Relaxed structures: GeSi5

Biaxial strain was applied to GeSi5 in the (001) plane. Positive strain is tensile. The atoms and the rest of the lattice relaxed, so that the only stress is the imposed one.

GeSi5 (I-4m2), -0.75% biaxial strain in the (001) plane, relaxed in PBE (GPAW):
{"group": "I-4m2", "cell": {"a": 3.875, "c": 16.637}, "sites": [["Ge", "2a", 0, 0, 0], ["Si", "2c", 0, 0.5, 0.25], ["Si", "4e", 0, 0, 0.3323], ["Si", "4f", 0, 0.5, 0.586]]}

GeSi5 (I-4m2), -1.5% biaxial strain in the (001) plane, relaxed in PBE (GPAW):
{"group": "I-4m2", "cell": {"a": 3.846, "c": 16.729}, "sites": [["Ge", "2a", 0, 0, 0], ["Si", "2c", 0, 0.5, 0.25], ["Si", "4e", 0, 0, 0.3323], ["Si", "4f", 0, 0.5, 0.586]]}

GeSi5 (I-4m2), -2.25% biaxial strain in the (001) plane, relaxed in PBE (GPAW):
{"group": "I-4m2", "cell": {"a": 3.817, "c": 16.82}, "sites": [["Ge", "2a", 0, 0, 0], ["Si", "2c", 0, 0.5, 0.25], ["Si", "4e", 0, 0, 0.3323], ["Si", "4f", 0, 0.5, 0.5859]]}

GeSi5 (I-4m2), -2.25% biaxial strain in the (001) plane, other dimensions held, relaxed in PBE (GPAW):
{"group": "I-4m2", "cell": {"a": 3.817, "c": 16.546}, "sites": [["Ge", "2a", 0, 0, 0], ["Si", "2c", 0, 0.5, 0.25], ["Si", "4e", 0, 0, 0.3323], ["Si", "4f", 0, 0.5, 0.5859]]}
